Tetragonal MgIr8 from first principles

This crystal was modelled from MgPt8 (I4/mmm) by replacing Pt by Ir.

r2SCAN: meta-GGA DFT (VASP), gave the structure
MACE-MPA-0: machine-learned potential, relaxed for itself

Computing times, on virtual CPUs of a shared Intel Xeon server
Method | k-points | One run
r2SCAN (VASP) | 9×9×9 | not given
r2SCAN (GPAW) | 9×9×9 | 8.3 min on 8 CPUs
SCAN+rVV10 (VASP) | 9×9×9 | not given
MACE-MPA-0 | n/a | under 1 s on 1 CPU
One run is the wall time to compute the 9-atom cell from scratch, at fixed geometry with those k-points, plus any analysis of its bands, orbitals and charges, which differs between methods.

The density of states is a broadened average over interpolated bands, and can be 20% or more from the value at the Fermi level itself.

Property | Method and value
Formation energy (eV/atom) | r2SCAN gives −0.046, MACE-MPA-0 gives −0.054
Volume per atom (Å³) | r2SCAN gives 14.45, MACE-MPA-0 gives 14.49
Bulk modulus (GPa) | MACE-MPA-0 gives 340
Density of states at E_F (states/eV per atom) | r2SCAN gives 0.95

It has no band gap in r2SCAN, and the states at the Fermi level are mainly Ir d. The tight-binding model GFN1-xTB disagrees on the bulk modulus, giving 141 GPa.

At 0 K, MACE-MPA-0 finds no imaginary vibration in a supercell of 72 atoms.

The crystal is tetragonal (I4/mmm). Its primitive cell in fractional coordinates:
a, b, c = 6.112, 6.112, 6.112 Å; α, β, γ = 95.75°, 95.75°, 143.1°
Mg 0 0 0
Ir 0.3281 0.3281 0.6561
Ir 0.6719 0.6719 0.3439
Ir 0.3281 0.6719 0
Ir 0.6719 0.3281 0
Ir 0 0.3319 0.3319
Ir 0 0.6681 0.6681
Ir 0.3319 0 0.3319
Ir 0.6681 0 0.6681